Crystal record: PtAu2Zn3 (P4/mmm)

PtAu2Zn3 was built from NiAu2Zn3 (P4/mmm) by replacing Ni by Pt.

How was it computed?
The geometry is from r2SCAN (our DFT code, 500 eV cutoff) under symmetry constraints. Values from the hybrid HSE06 (our DFT code), PBEsol (our DFT code) and optPBE-vdW (VASP) follow a separate relaxation.

Computing times, on virtual CPUs of a shared AMD EPYC server
Method | k-points | One run
r2SCAN (our DFT code) | 13×13×4 | 55 s on 1 CPU
r2SCAN (GPAW) | 13×13×4 | not given
PBEsol (our DFT code) | 13×13×4 | 40 s on 1 CPU
optPBE-vdW (VASP) | 13×13×4 | not given
r2SCAN+rVV10 (our DFT code) | 13×13×4 | 38 s on 1 CPU
HSE06 (our DFT code) | 11×11×3 | 61 s on 4 CPUs
One run is the wall time to compute the 6-atom cell from scratch, at fixed geometry with those k-points, plus any analysis of its bands, orbitals and charges, which differs between methods.

HSE06 tends to make a metal's bands too wide and its moments too large, so a GGA is often nearer to measurement. optPBE-vdW is a nonlocal van der Waals functional whose exchange was fitted to molecular dimers. The density of states is a broadened average over interpolated bands, and can be 20% or more from the value at the Fermi level itself.

What does the calculation predict?
Property | r2SCAN | HSE06 | PBEsol | optPBE-vdW
Formation energy (eV/atom) | −0.342 | −0.390 | −0.326 | −0.299
Volume per atom (Å³) | 15.14 | 15.39 | 14.87 | 15.95
Bulk modulus (GPa) | n/a | 135 | 159 | n/a
Density of states at E_F (states/eV per atom) | 0.28 | 0.23 | 0.29 | 0.31
Highest phonon at Γ (cm⁻¹) | 189 | 188 | 195 | 178

It has no band gap in r2SCAN. It has none in HSE06 either. The machine-learned potential SevenNet-0 has no result, as it relaxes the crystal to another structure.

What is known of its stability?
At 0 K, r2SCAN finds no imaginary vibration at the zone centre.

Where are the atoms?
The crystal is tetragonal (P4/mmm). Its primitive cell in JSON:
{"lattice_angstrom": [[2.9188, 0.0, 0.0], [0.0, 2.9188, 0.0], [0.0, 0.0, 10.6597]], "species": ["Pt", "Zn", "Zn", "Zn", "Au", "Au"], "fractional": [[0.0, 0.0, 0.0], [0.5, 0.5, 0.5], [0.5, 0.5, 0.1563], [0.5, 0.5, 0.8437], [0.0, 0.0, 0.3302], [0.0, 0.0, 0.6698]]}